Relaxed structures: AgZnVSO3

In AgZnVSO3, every Zn atom was replaced by Mg, Cu or Cd. Each began in the structure of AgZnVSO3, and the atoms and the lattice relaxed within its symmetry.

AgZnVSO3 (P1), relaxed in r2SCANh:
7
Lattice="-4.3864 2.4813 -3.1938 -3.9967 -2.5462 2.4811 4.4208 2.5436 3.1867" pbc="T T T"
Zn -4.121 0.055 -0.292
O -5.29 1.425 0.423
S -2.741 -1.132 1.064
O 1.057 3.352 1.264
O -0.819 1.214 2.067
V -1.813 0.055 2.74
Ag 4.148 2.48 3.167

AgZnVSO3 (P1), relaxed in HSE06:
7
Lattice="-4.399 2.517 -3.2761 -3.9134 -2.5201 2.4615 4.387 2.627 3.3705" pbc="T T T"
Zn -4.1 0.106 -0.338
O -5.27 1.496 0.365
S -2.7 -1.018 1.088
O 1.044 3.405 1.354
O -0.759 1.286 2.184
V -1.762 0.129 2.808
Ag 4.086 2.522 3.327

AgMgVSO3 (P1), relaxed in r2SCAN:
7
Lattice="-4.3609 2.5622 -3.1173 -4.0878 -2.6903 2.5432 4.4326 2.6322 3.0537" pbc="T T T"
Mg -4.295 0.043 -0.324
Ag -0.142 -0.009 0.01
O -5.286 1.486 0.539
S -2.774 -1.235 1.131
O 1.055 3.432 1.188
O -0.885 1.17 2.037
V -1.869 -0.003 2.746

AgMgVSO3 (P1), relaxed in r2SCANh:
7
Lattice="-4.3573 2.56 -3.1877 -3.9964 -2.6395 2.519 4.3939 2.6352 3.1765" pbc="T T T"
Mg -4.233 0.078 -0.361
O -5.247 1.51 0.481
S -2.722 -1.158 1.135
O 1.045 3.434 1.245
O -0.821 1.203 2.094
V -1.811 0.041 2.777
Ag 4.197 2.577 3.167

AgCuVSO3 (P1), relaxed in HSE06:
7
Lattice="-4.3365 2.5516 -3.1752 -3.8092 -2.4896 2.3907 4.2825 2.4994 3.1861" pbc="T T T"
Cu -3.968 0.072 -0.283
Ag -0.652 0.008 -0.049
O -5.066 1.592 0.49
S -2.708 -1.139 1.108
O 1.093 3.434 1.223
O -0.64 1.126 1.818
V -1.659 0.082 2.696

AgCdVSO3 (P1), relaxed in r2SCAN:
7
Lattice="-4.5456 2.6453 -3.1679 -4.3709 -2.8605 2.6741 4.6846 2.5165 2.8338" pbc="T T T"
Cd -4.349 -0.053 -0.113
Ag 0.003 0.178 0.032
O -5.682 1.524 0.575
O 1.064 3.44 0.874
O -1.094 0.956 1.901
V -2.063 -0.187 2.685
S 1.811 0.926 3.944

AgCdVSO3 (P1), relaxed in r2SCANh:
7
Lattice="-4.5118 2.6443 -3.1713 -4.3292 -2.8617 2.6621 4.6467 2.5698 2.8877" pbc="T T T"
Cd -4.331 -0.054 -0.133
Ag -0.018 0.147 0.034
O -5.62 1.548 0.569
O 1.063 3.465 0.911
O -1.074 0.99 1.93
V -2.033 -0.153 2.704
S 1.798 1.023 4.021

AgCdVSO3 (P1), relaxed in HSE06:
7
Lattice="-4.5181 2.6591 -3.2095 -4.275 -2.8346 2.6406 4.6167 2.6981 3.0742" pbc="T T T"
Cd -4.35 -0.026 -0.187
Ag -0.048 0.088 0.056
O -5.587 1.615 0.545
O 1.088 3.544 1.038
O -1.027 1.085 2.014
V -1.99 -0.051 2.776
S 1.755 1.288 4.273

AgCdVSO3 (P1), held on the lattice of AgZnVSO3, relaxed in PBEsol (doubtful):
7
Lattice="-4.3669 2.447 -3.1356 -3.9554 -2.4969 2.4147 4.3889 2.5381 3.1682" pbc="T T T"
Cd -3.976 0.088 -0.136
Ag -0.337 0.089 0.001
O -5.328 1.561 0.605
O 0.934 3.394 1.068
O -0.816 1.184 1.922
V -1.834 0.051 2.634
S 1.855 1.131 4.22

AgCdVSO3 (P1), held on the lattice of AgZnVSO3, relaxed in r2SCAN:
7
Lattice="-4.394 2.4741 -3.1785 -4.0159 -2.5476 2.4799 4.4344 2.5346 3.1614" pbc="T T T"
Cd -4.021 0.081 -0.149
Ag -0.301 0.112 -0.015
O -5.404 1.537 0.608
O 0.949 3.395 1.048
O -0.839 1.132 1.976
V -1.868 0.014 2.685
S 1.869 1.124 4.232

AgCdVSO3 (P1), held on the lattice of AgZnVSO3, relaxed in r2SCANh:
7
Lattice="-4.3866 2.4804 -3.1988 -3.9887 -2.5402 2.4778 4.4173 2.544 3.1977" pbc="T T T"
Cd -4.012 0.09 -0.169
Ag -0.309 0.085 -0.015
O -5.386 1.55 0.585
O 0.955 3.403 1.07
O -0.824 1.139 1.995
V -1.849 0.032 2.701
S 1.859 1.17 4.28

AgCdVSO3 (P1), held on the lattice of AgZnVSO3, relaxed in HSE06:
7
Lattice="-4.3975 2.5174 -3.2775 -3.9098 -2.5201 2.46 4.385 2.6293 3.3741" pbc="T T T"
Cd -4.016 0.121 -0.24
O -5.336 1.633 0.524
O 0.989 3.496 1.187
O -0.761 1.208 2.05
V -1.784 0.124 2.768
Ag 4.027 2.599 3.362
S 1.814 1.383 4.515
